PbBeSSe (P63mc)

This crystal was derived from PbCdSSe (P63mc; itself made from InSe by substitution) by replacing Cd by Be.

rev-vdW-DF2: plane-wave DFT (VASP), gave the structure
HSE06@PBE: hybrid DFT (GPAW), at the rev-vdW-DF2 geometry
r2SCAN: meta-GGA DFT (VASP), at the rev-vdW-DF2 geometry

Computing times, on virtual CPUs of a shared server
Method | k-points | One run
rev-vdW-DF2 (VASP) | 9×9×2 | not given
r2SCAN (VASP) | 9×9×2 | not given
HSE06@PBE (GPAW) | 5×5×1 | 71 s on 2 CPUs
One run is the wall time to compute the 8-atom cell from scratch, at fixed geometry with those k-points, plus any analysis of its bands, orbitals and charges, which differs between methods.

The HSE06@PBE k-mesh misses a band edge, which was reached by a step of 0.17 eV along the rev-vdW-DF2 bands. Spin-orbit coupling is left out of the properties listed below, though the crystal holds Pb. The formation energy's elemental references include the S8 molecule.

Band gap (eV): rev-vdW-DF2 gives 0.25, HSE06@PBE gives 0.78, r2SCAN gives 0.53
Formation energy (eV/atom): rev-vdW-DF2 gives −0.588
Volume per atom (Å³): rev-vdW-DF2 gives 22.33
Harmonic-mean electron mass (m_e): r2SCAN gives 0.360
Harmonic-mean hole mass (m_e): r2SCAN gives 0.37

Hexagonal, P63mc (No. 186), with a = 3.694 Å, c = 15.120 Å
S 2b (2/3, 1/3, 0.3671)
Se 2b (2/3, 1/3, 0.0571)
Be 2b (1/3, 2/3, 0.4010)
Pb 2b (1/3, 2/3, 0.1748)

Be has 3 S at 2.19 and 1 Se at 2.36 Å; Pb has 3 Se at 2.78 Å.